Relaxed structures: Mn3N

In Mn3N, every Mn atom was replaced by V, Fe or Cd. Each began in the structure of Mn3N, and the atoms and the lattice relaxed within its symmetry.

Mn3N (P-6m2), relaxed in PBEsol (VASP):
{"group": "P-6m2", "cell": {"a": 2.556, "c": 6.328}, "sites": [["Mn", "1a", 0, 0, 0], ["Mn", "2h", "1/3", "2/3", 0.3035], ["N", "1b", 0, 0, 0.5]]}

V3N (P-6m2), unstable to distortion according to a learned potential, relaxed in PBEsol (VASP):
{"group": "P-6m2", "cell": {"a": 2.671, "c": 7.183}, "sites": [["N", "1b", 0, 0, 0.5], ["V", "1a", 0, 0, 0], ["V", "2h", "1/3", "2/3", 0.319]]}

Cd3N (P-6m2), unstable to distortion according to a learned potential, relaxed in PBEsol (VASP):
{"group": "P-6m2", "cell": {"a": 3.276, "c": 7.524}, "sites": [["Cd", "1a", 0, 0, 0], ["Cd", "2h", "1/3", "2/3", 0.3148], ["N", "1b", 0, 0, 0.5]]}

V3N (P-6m2), held on the lattice of Mn3N, relaxed in PBEsol (VASP):
{"group": "P-6m2", "cell": {"a": 2.556, "c": 6.328}, "sites": [["N", "1b", 0, 0, 0.5], ["V", "1a", 0, 0, 0], ["V", "2h", "1/3", "2/3", 0.3045]]}
